Trigonal TaVN from first principles

TaVN was modelled from TaNbN (P-3m1; itself made from Ta2N by substitution) by replacing Nb by V.

Our DFT code relaxed the cell in r2SCAN, with our DFT code's soft PAW datasets, plane waves to 500 eV, Gaussian smearing of 0.1 eV. A copy was also relaxed with PBEsol (our DFT code).

Computing times, on virtual CPUs of a shared AMD EPYC server
Method | k-points | One run
r2SCAN (our DFT code) | 13×13×4 | 34 s on 1 CPU
PBEsol (our DFT code) | 13×13×4 | 25 s on 1 CPU
OFR2 (VASP) | 13×13×4 | not given
LAK (VASP) | 13×13×4 | not given
HSE06 (our DFT code) | 11×11×3 | 37 s on 2 CPUs
PBEsol+DMFT (w2dynamics) | 20×20×6 | not given
One run is the wall time to compute the 6-atom cell from scratch, at fixed geometry with those k-points, plus any analysis of its bands, orbitals and charges, which differs between methods. DMFT's k-points and times are for primitive cells, which can have fewer atoms, and one run covers its bands and all the iterations of its loop.

The plasma energy is the unscreened one, from the bands' slopes on the Fermi surface, which was sampled on a fine grid of its own, and not on the k-mesh. It is not the plasmon's energy, which is shifted by transitions between bands. Among metals that have been measured, Drude fits to optical data mostly come within 10% of such values for simple and noble metals. They are up to about 40% lower for transition metals and their compounds, and lower still for strongly correlated ones. The mean over directions is a root mean square. Spin-orbit coupling can matter with Ta: in tests on metals with 5d elements, it lowered the plasma energy by 5% typically and 17% at most. The resistivity is only the part that phonons cause in a perfect, ordered crystal, by the Boltzmann equation with harmonic phonons and no thermal expansion. In tests, half of 74 compounds measured 1.1 to 2 times r2SCAN's value, or 1.2 to 2.1 times PBEsol's, in part from their defects. A quarter measured more, carbides often several times as much, and a few about a third less than was computed. Spin-orbit coupling is left out, and can matter with Ta: in tests with Ta, W, Re, Ir and Pt, leaving it out put the resistivity 4 to 36% low. The mean over directions is the inverse of the mean conductivity, and is near a polycrystal's value.

data_TaVN
_symmetry_space_group_name_H-M 'P-3m1'
_symmetry_Int_Tables_number 164
_cell_length_a 2.956
_cell_length_b 2.956
_cell_length_c 9.463
_cell_angle_alpha 90
_cell_angle_beta 90
_cell_angle_gamma 120
loop_
_atom_site_label
_atom_site_fract_x
_atom_site_fract_y
_atom_site_fract_z
N1 0 0 0
N2 0 0 0.5
V1 0.3333 0.6667 0.1135
Ta1 0.6667 0.3333 0.3582

Method | Formation energy (eV/atom) | Volume per atom (Å³) | Resistivity from phonons at 300 K (mean over directions), in μΩ cm | Drude plasma energy (mean over directions), in eV
r2SCAN | −0.924 | 11.94 | 34.5 | 4.37
PBEsol | −0.945 | 11.81 | 21.1 | 4.94

It has no band gap in r2SCAN, and the states at the Fermi level are mainly V d and Ta d. It has none in HSE06 either. Dynamical mean-field theory (PBEsol+DMFT in w2dynamics; U = 5.8 eV and J = 0.64 eV on V d; a static U of 6 eV on N p) describes the paramagnet at 600 K. Such results depend on U and J, and some true Mott insulators stay metals. The paramagnet is a Fermi liquid. It has a mass enhancement of 1.2 and no large unscreened d moment.

At 0 K, r2SCAN finds no imaginary vibration in a supercell of 300 atoms.